Orthorhombic Na3Ag3P2 from first principles

This crystal was modelled from Na3Li3P2 (Pmmm; itself made from Li3N by substitution) by replacing Li by Ag.

How was it computed?
We optimised the atoms and lattice with plane-wave PBEsol in VASP, keeping the symmetry. For comparison we relaxed it with the machine-learned potential MACE-MPA-0.

Computing times, on virtual CPUs of a shared server
Method | k-points | One run
PBEsol (VASP) | 8×7×5 | 3.2 min on 4 CPUs
MACE-MPA-0 | n/a | under 1 s on 1 CPU
One run is the wall time to compute the 8-atom cell from scratch, at fixed geometry with those k-points, plus any analysis of its bands, orbitals and charges, which differs between methods.

A machine-learned potential finds that this structure, once disturbed, distorts and gains at least 184 meV per atom. The formation energy's elemental references include orthorhombic P.

Where are the atoms?
The crystal is orthorhombic (Pmmm). Its primitive cell in POSCAR format:
Na3Ag3P2
1.0
4.8109 0 0
0 5.0121 0
0 0 8.1495
Ag Na P
3 3 2
Direct
0.5 0 0.1637
0.5 0.5 0.5
0.5 0 0.8363
0 0.5 0
0 0 0.3334
0 0 0.6666
0 0 0
0.5 0 0.5

What is known of its stability?
At 0 K, MACE-MPA-0 finds it unstable, with imaginary vibration at the zone centre (down to 67i cm⁻¹). In PBEsol it is unstable against its elements.

What does the calculation predict?
Method | Formation energy (eV/atom) | Volume per atom (Å³)
PBEsol | 0.068 | 24.56
MACE-MPA-0 | −0.021 | 26.00

It has no band gap in PBEsol.